Relaxed structures: ZrRuCoGa

Films of ZrRuCoGa with (110) faces were cut to different thicknesses. Each has the bulk's composition, and bare surfaces. The in-plane lattice was held at the bulk's, and all atoms relaxed.

The (110) surface of ZrRuCoGa (F-43m), 4.3 Å film, relaxed in r2SCAN:
8
Lattice="6.1427 0 0 0 4.3435 0 0 0 15.1595" pbc="T T F"
Zr 3.092 2.172 6.364
Ga 6.104 2.172 6.531
Ru 1.332 0 6.643
Co 4.829 0 6.739
Co 1.758 2.172 8.421
Ru 4.403 2.172 8.516
Ga 3.033 0 8.628
Zr 0.02 0 8.796

The (110) surface of ZrRuCoGa (F-43m), 4.3 Å film, relaxed in PBEsol:
8
Lattice="6.1081 0 0 0 4.3191 0 0 0 15.1595" pbc="T T F"
Zr 3.071 2.16 6.363
Ga 6.073 2.16 6.518
Ru 1.33 0 6.652
Co 4.797 0 6.747
Co 1.743 2.16 8.413
Ru 4.384 2.16 8.507
Ga 3.019 0 8.641
Zr 0.017 0 8.797

The (110) surface of ZrRuCoGa (F-43m), 6.5 Å film, relaxed in r2SCAN:
12
Lattice="6.1427 0 0 0 4.3435 0 0 0 17.3191" pbc="T T F"
Zr 3.088 2.172 6.441
Ga 6.118 2.172 6.438
Ru 1.463 0 6.585
Co 4.693 0 6.683
Zr 0.005 0 8.66
Ga 3.048 0 8.66
Co 1.611 2.172 8.66
Ru 4.539 2.172 8.66
Co 4.693 0 10.636
Ru 1.463 0 10.734
Zr 3.088 2.172 10.878
Ga 6.118 2.172 10.881

The (110) surface of ZrRuCoGa (F-43m), 6.5 Å film, relaxed in PBEsol:
12
Lattice="6.1081 0 0 0 4.3191 0 0 0 17.3191" pbc="T T F"
Zr 3.067 2.16 6.448
Ga 6.085 2.16 6.447
Ru 1.459 0 6.596
Co 4.66 0 6.699
Zr 0.008 0 8.66
Ga 3.03 0 8.66
Co 1.612 2.16 8.66
Ru 4.511 2.16 8.66
Co 4.66 0 10.62
Ru 1.459 0 10.723
Zr 3.067 2.16 10.871
Ga 6.085 2.16 10.872

The (110) surface of ZrRuCoGa (F-43m), 8.6 Å film, relaxed in r2SCAN:
16
Lattice="6.1427 0 0 0 4.3435 0 0 0 19.4786" pbc="T T F"
Zr 3.078 2.172 6.399
Ga 6.11 2.172 6.41
Ru 1.423 0 6.584
Co 4.731 0 6.683
Ga 3.057 0 8.597
Co 1.579 2.172 8.57
Ru 4.583 2.172 8.591
Zr 0.01 0 8.719
Zr 3.081 2.172 10.759
Ru 1.512 0 10.887
Co 4.65 0 10.909
Ga 6.129 2.172 10.882
Co 1.66 2.172 12.796
Ru 4.494 2.172 12.895
Zr 0.007 0 13.08
Ga 3.038 0 13.069

The (110) surface of ZrRuCoGa (F-43m), 8.6 Å film, relaxed in PBEsol:
16
Lattice="6.1081 0 0 0 4.3191 0 0 0 19.4786" pbc="T T F"
Zr 3.055 2.16 6.412
Ga 6.077 2.16 6.419
Ru 1.415 0 6.603
Co 4.703 0 6.703
Ga 3.04 0 8.612
Co 1.577 2.16 8.571
Ru 4.555 2.16 8.591
Zr 0.01 0 8.73
Zr 3.065 2.16 10.748
Ru 1.501 0 10.888
Co 4.631 0 10.908
Ga 6.094 2.16 10.866
Co 1.649 2.16 12.775
Ru 4.469 2.16 12.875
Zr 0 0 13.067
Ga 3.023 0 13.059

The (110) surface of ZrRuCoGa (F-43m), 10.8 Å film, relaxed in r2SCAN:
20
Lattice="6.1427 0 0 0 4.3435 0 0 0 21.6382" pbc="T T F"
Zr 3.081 2.172 6.405
Ga 6.11 2.172 6.418
Ru 1.432 0 6.575
Co 4.721 0 6.669
Ga 3.063 0 8.596
Co 1.579 2.172 8.609
Ru 4.571 2.172 8.613
Zr 0.003 0 8.687
Ru 1.561 0 10.819
Co 4.592 0 10.819
Zr 3.087 2.172 10.819
Ga 6.14 2.172 10.819
Zr 0.003 0 12.951
Ga 3.063 0 13.042
Co 1.579 2.172 13.029
Ru 4.571 2.172 13.026
Co 4.721 0 14.969
Ru 1.432 0 15.063
Zr 3.081 2.172 15.233
Ga 6.11 2.172 15.22

The (110) surface of ZrRuCoGa (F-43m), 10.8 Å film, relaxed in PBEsol:
20
Lattice="6.1081 0 0 0 4.3191 0 0 0 21.6382" pbc="T T F"
Zr 3.059 2.16 6.429
Ga 6.077 2.16 6.439
Ru 1.427 0 6.598
Co 4.692 0 6.696
Ga 3.045 0 8.615
Co 1.576 2.16 8.621
Ru 4.543 2.16 8.623
Zr 0.004 0 8.701
Ru 1.551 0 10.819
Co 4.566 0 10.819
Zr 3.069 2.16 10.819
Ga 6.104 2.16 10.819
Zr 0.004 0 12.937
Ga 3.045 0 13.023
Co 1.576 2.16 13.017
Ru 4.543 2.16 13.016
Co 4.692 0 14.942
Ru 1.427 0 15.04
Zr 3.059 2.16 15.209
Ga 6.077 2.16 15.199
